Orthorhombic RuCoCu2Al5 from first principles

RuCoCu2Al5 was modelled from RuRhCu2Al5 (Pmm2; itself made from Al2Cu by substitution) by replacing Rh by Co.

How was it computed?
VASP relaxed the cell in PBEsol, with PBE PAW potentials (Al, Co, Cu, Ru_pv), a 500 eV cutoff, Gaussian smearing of 0.1 eV. A copy was also relaxed with the machine-learned potential PET-OMat-S.

Computing times, on virtual CPUs of a shared server
Method | k-points | One run
PBEsol (VASP) | 8×8×4 | 2.7 min on 6 CPUs
PET-OMat-S | n/a | under 1 s on 1 CPU
One run is the wall time to compute the 9-atom cell from scratch, at fixed geometry with those k-points, plus any analysis of its bands, orbitals and charges, which differs between methods.

A machine-learned potential finds that this structure, once disturbed, distorts and gains at least 189 meV per atom. The density of states is a broadened average over interpolated bands, and can be 20% or more from the value at the Fermi level itself. The spins were started parallel, and another order may lie lower.

Where are the atoms?
Orthorhombic, Pmm2 (No. 25), with a = 4.064 Å, b = 4.090 Å, c = 8.242 Å
Al 1b (0, 1/2, 0.843), 1c (1/2, 0, 0.842), 1b (0, 1/2, 0.486), 1c (1/2, 0, 0.505), 1c (1/2, 0, 0.165)
Cu 1a (0, 0, 0.670), 1a (0, 0, 0.342)
Ru 1b (0, 1/2, 0.156)
Co 1a (0, 0, 0.991)

What does the calculation predict?
Property | Method and value
Formation energy (eV/atom) | PBEsol gives 0.015, PET-OMat-S gives −0.002
Spin moment per atom (μB) | PBEsol gives 0.10
Volume per atom (Å³) | PBEsol gives 15.22, PET-OMat-S gives 15.63
Density of states at E_F (states/eV per atom) | PBEsol gives 0.73

It has no band gap in PBEsol, and the states at the Fermi level are mainly Ru d and Co d.

What is known of its stability?
At 0 K, PET-OMat-S finds it unstable, with imaginary vibration at the zone centre (down to 121i cm⁻¹).